Relaxed structures: NbTe2

A uniaxial stress strained NbTe2 along [11-20]. Positive strain is tensile. The atoms and the rest of the lattice relaxed, so that the only stress is the imposed one.

NbTe2 (P-3m1), relaxed in vdW-DF2 (VASP):
{"group": "P-3m1", "cell": {"a": 3.876, "c": 7.239}, "sites": [["Nb", "1a", 0, 0, 0], ["Te", "2d", "1/3", "2/3", 0.2532]]}

NbTe2 (P-3m1), relaxed in vdW-DF-C09 (SIESTA):
{"group": "P-3m1", "cell": {"a": 3.676, "c": 6.752}, "sites": [["Nb", "1a", 0, 0, 0], ["Te", "2d", "1/3", "2/3", 0.272]]}

NbTe2 (P-3m1), +0.75% uniaxial strain along [11-20], relaxed in r2SCAN+D3(BJ) (our DFT code):
{"group": "C2/m", "cell": {"a": 6.378, "b": 3.716, "c": 6.836, "beta": 90.23}, "sites": [["Nb", "2a", 0, 0, 0], ["Te", "4i", 0.1668, 0.5, 0.2645]]}

NbTe2 (P-3m1), +0.75% uniaxial strain along [11-20], relaxed in rVV10 (our DFT code):
{"group": "C2/m", "cell": {"a": 6.47, "b": 3.77, "c": 6.899, "beta": 90.24}, "sites": [["Nb", "2a", 0, 0, 0], ["Te", "4i", 0.1669, 0.5, 0.2667]]}

NbTe2 (P-3m1), +0.75% uniaxial strain along [11-20], relaxed in optB86b-vdW (VASP):
{"group": "C2/m", "cell": {"a": 6.342, "b": 3.695, "c": 6.777, "beta": 90.24}, "sites": [["Nb", "2a", 0, 0, 0], ["Te", "4i", 0.1669, 0.5, 0.2704]]}

NbTe2 (P-3m1), +0.75% uniaxial strain along [11-20], relaxed in r2SCAN+rVV10 (our DFT code):
{"group": "C2/m", "cell": {"a": 6.39, "b": 3.723, "c": 6.872, "beta": 90.22}, "sites": [["Nb", "2a", 0, 0, 0], ["Te", "4i", 0.1668, 0.5, 0.2632]]}

NbTe2 (P-3m1), +0.75% uniaxial strain along [11-20], relaxed in HSE06+D3(BJ) (our DFT code):
{"group": "C2/m", "cell": {"a": 6.198, "b": 3.614, "c": 6.436, "beta": 90.21}, "sites": [["Nb", "2a", 0, 0, 0], ["Te", "4i", 0.1667, 0.5, 0.2817]]}

NbTe2 (P-3m1), +1.5% uniaxial strain along [11-20], relaxed in r2SCAN+D3(BJ) (our DFT code):
{"group": "C2/m", "cell": {"a": 6.368, "b": 3.744, "c": 6.821, "beta": 90.45}, "sites": [["Nb", "2a", 0, 0, 0], ["Te", "4i", 0.167, 0.5, 0.2644]]}

NbTe2 (P-3m1), +1.5% uniaxial strain along [11-20], relaxed in rVV10 (our DFT code):
{"group": "C2/m", "cell": {"a": 6.46, "b": 3.798, "c": 6.882, "beta": 90.47}, "sites": [["Nb", "2a", 0, 0, 0], ["Te", "4i", 0.167, 0.5, 0.2667]]}

NbTe2 (P-3m1), +1.5% uniaxial strain along [11-20], relaxed in optB86b-vdW (VASP):
{"group": "C2/m", "cell": {"a": 6.332, "b": 3.723, "c": 6.76, "beta": 90.47}, "sites": [["Nb", "2a", 0, 0, 0], ["Te", "4i", 0.167, 0.5, 0.2704]]}

NbTe2 (P-3m1), +1.5% uniaxial strain along [11-20], relaxed in r2SCAN+rVV10 (our DFT code):
{"group": "C2/m", "cell": {"a": 6.381, "b": 3.75, "c": 6.856, "beta": 90.43}, "sites": [["Nb", "2a", 0, 0, 0], ["Te", "4i", 0.167, 0.5, 0.2632]]}

NbTe2 (P-3m1), +1.5% uniaxial strain along [11-20], relaxed in HSE06+D3(BJ) (our DFT code):
{"group": "C2/m", "cell": {"a": 6.185, "b": 3.641, "c": 6.425, "beta": 90.41}, "sites": [["Nb", "2a", 0, 0, 0], ["Te", "4i", 0.1667, 0.5, 0.2816]]}

NbTe2 (P-3m1), +2.25% uniaxial strain along [11-20], relaxed in r2SCAN+D3(BJ) (our DFT code):
{"group": "C2/m", "cell": {"a": 6.358, "b": 3.771, "c": 6.807, "beta": 90.67}, "sites": [["Nb", "2a", 0, 0, 0], ["Te", "4i", 0.1672, 0.5, 0.2643]]}

NbTe2 (P-3m1), +2.25% uniaxial strain along [11-20], relaxed in rVV10 (our DFT code):
{"group": "C2/m", "cell": {"a": 6.449, "b": 3.826, "c": 6.866, "beta": 90.69}, "sites": [["Nb", "2a", 0, 0, 0], ["Te", "4i", 0.1672, 0.5, 0.2666]]}

NbTe2 (P-3m1), +2.25% uniaxial strain along [11-20], relaxed in optB86b-vdW (VASP):
{"group": "C2/m", "cell": {"a": 6.321, "b": 3.75, "c": 6.744, "beta": 90.71}, "sites": [["Nb", "2a", 0, 0, 0], ["Te", "4i", 0.1672, 0.5, 0.2704]]}

NbTe2 (P-3m1), +2.25% uniaxial strain along [11-20], relaxed in vdW-DF2 (VASP):
{"group": "C2/m", "cell": {"a": 6.686, "b": 3.963, "c": 7.187, "beta": 90.65}, "sites": [["Nb", "2a", 0, 0, 0], ["Te", "4i", 0.1672, 0.5, 0.2531]]}

NbTe2 (P-3m1), +2.25% uniaxial strain along [11-20], relaxed in r2SCAN+rVV10 (our DFT code):
{"group": "C2/m", "cell": {"a": 6.371, "b": 3.778, "c": 6.841, "beta": 90.65}, "sites": [["Nb", "2a", 0, 0, 0], ["Te", "4i", 0.1671, 0.5, 0.2631]]}

NbTe2 (P-3m1), +2.25% uniaxial strain along [11-20], relaxed in HSE06+D3(BJ) (our DFT code):
{"group": "C2/m", "cell": {"a": 6.172, "b": 3.668, "c": 6.414, "beta": 90.61}, "sites": [["Nb", "2a", 0, 0, 0], ["Te", "4i", 0.1667, 0.5, 0.2815]]}

NbTe2 (P-3m1), +2.25% uniaxial strain along [11-20], relaxed in vdW-DF-C09 (SIESTA):
{"group": "C2/m", "cell": {"a": 6.335, "b": 3.758, "c": 6.704, "beta": 90.64}, "sites": [["Nb", "2a", 0, 0, 0], ["Te", "4i", 0.1667, 0.5, 0.2718]]}

NbTe2 (P-3m1), +2.25% uniaxial strain along [11-20], other dimensions held, relaxed in r2SCAN+D3(BJ) (our DFT code):
{"group": "C2/m", "cell": {"a": 6.388, "b": 3.771, "c": 6.851, "beta": 90.0}, "sites": [["Nb", "2a", 0, 0, 0], ["Te", "4i", 0.1646, 0.5, 0.7376]]}

NbTe2 (P-3m1), +2.25% uniaxial strain along [11-20], other dimensions held, relaxed in rVV10 (our DFT code):
{"group": "C2/m", "cell": {"a": 6.481, "b": 3.826, "c": 6.916, "beta": 90.0}, "sites": [["Nb", "2a", 0, 0, 0], ["Te", "4i", 0.1646, 0.5, 0.7354]]}

NbTe2 (P-3m1), +2.25% uniaxial strain along [11-20], other dimensions held, relaxed in optB86b-vdW (VASP):
{"group": "C2/m", "cell": {"a": 6.353, "b": 3.75, "c": 6.795, "beta": 90.0}, "sites": [["Nb", "2a", 0, 0, 0], ["Te", "4i", 0.1646, 0.5, 0.7318]]}

NbTe2 (P-3m1), +2.25% uniaxial strain along [11-20], other dimensions held, relaxed in r2SCAN+rVV10 (our DFT code):
{"group": "C2/m", "cell": {"a": 6.4, "b": 3.778, "c": 6.889, "beta": 90.0}, "sites": [["Nb", "2a", 0, 0, 0], ["Te", "4i", 0.1647, 0.5, 0.7389]]}

NbTe2 (P-3m1), +2.25% uniaxial strain along [11-20], other dimensions held, relaxed in HSE06+D3(BJ) (our DFT code):
{"group": "C2/m", "cell": {"a": 6.213, "b": 3.668, "c": 6.449, "beta": 90.0}, "sites": [["Nb", "2a", 0, 0, 0], ["Te", "4i", 0.1649, 0.5, 0.7203]]}
